Orthorhombic MgLaCr5 from first principles

The starting structure is that of CeCu5In (Pnma), with Cu replaced by Cr, In replaced by Mg, and Ce replaced by La.

Method
VASP relaxed the atoms and the lattice in PBE, with PBE PAW potentials (Mg, Cr_pv, La), a 520 eV cutoff, Gaussian smearing of 0.1 eV and 3×5×3 k-points along the computed cell's own vectors. The spins are collinear and spin–orbit coupling is left out, so no moment has an orbital part. An atom's moment is the part within a sphere round it, so the atoms' moments needn't add up to the cell's. In a test, such moments on V to Ni lay typically 0.2 to 0.4 μB from measured ordered moments.

Computing times, on virtual CPUs of a shared server
Method | k-points | Work | Runs | Total CPU time
PBE (VASP) | 3×5×3 | 1 cell of 28 atoms, relaxed | 6 | 11 h
A total includes any relaxation, mostly from another method's geometry, and further runs for band edges, spin states, other properties or references, whose cells and meshes can differ.

The PBE formation energy is against the pure elements, each relaxed by the same method, and has no fitted corrections. In a test on known compounds, such values lay typically 0.05 eV per atom from measured enthalpies, and over 0.18 in one case of ten.

Results
Net spin moment of the 28-atom cell: PBE gives 8.97 μB
Formation energy: PBE gives 0.417 eV/atom
Volume: PBE gives 17.48 Å³ per atom

In PBE the state given has antiparallel spins that don't cancel, and no gap or one of under 0.1 eV. Its spins started with sizes of 3 μB on Cr. The crystal was relaxed from a start with parallel spins. No other order was tried, so the true one is left open. The relaxation kept the symmetry of the atoms and their starting spins. Any distortions of under 0.02 Å were then averaged out.

As the formation energy is positive, the crystal is unstable against its elements in this method.

Structure
The crystal is orthorhombic (Pnma). Its 28-atom cell in JSON:
{"lattice_angstrom": [[8.8375, 0.0, 0.0], [0.0, 5.3661, 0.0], [0.0, 0.0, 10.3206]], "species": ["Mg", "Mg", "Mg", "Mg", "Cr", "Cr", "Cr", "Cr", "Cr", "Cr", "Cr", "Cr", "Cr", "Cr", "Cr", "Cr", "Cr", "Cr", "Cr", "Cr", "Cr", "Cr", "Cr", "Cr", "La", "La", "La", "La"], "fractional": [[0.6422, 0.25, 0.3586], [0.3578, 0.75, 0.6414], [0.8578, 0.75, 0.8586], [0.1422, 0.25, 0.1414], [0.5573, 0.5052, 0.8329], [0.4427, 0.4948, 0.1671], [0.9427, 0.4948, 0.3329], [0.4427, 0.0052, 0.1671], [0.0573, 0.5052, 0.6671], [0.5573, 0.9948, 0.8329], [0.0573, 0.9948, 0.6671], [0.9427, 0.0052, 0.3329], [0.9174, 0.25, 0.5288], [0.0826, 0.75, 0.4712], [0.5826, 0.75, 0.0288], [0.4174, 0.25, 0.9712], [0.5667, 0.25, 0.6532], [0.4333, 0.75, 0.3468], [0.9333, 0.75, 0.1532], [0.0667, 0.25, 0.8468], [0.8045, 0.25, 0.7372], [0.1955, 0.75, 0.2628], [0.6955, 0.75, 0.2372], [0.3045, 0.25, 0.7628], [0.777, 0.25, 0.0558], [0.223, 0.75, 0.9442], [0.723, 0.75, 0.5558], [0.277, 0.25, 0.4442]]}

Spin moments in μB, in the same order of atoms:
PBE: 0.00 0.00 0.00 0.00 1.62 1.62 1.62 1.62 1.62 1.62 1.62 1.62 −1.44 −1.44 −1.44 −1.44 −1.77 −1.77 −1.77 −1.77 2.01 2.01 2.01 2.01 0.00 0.00 0.00 0.00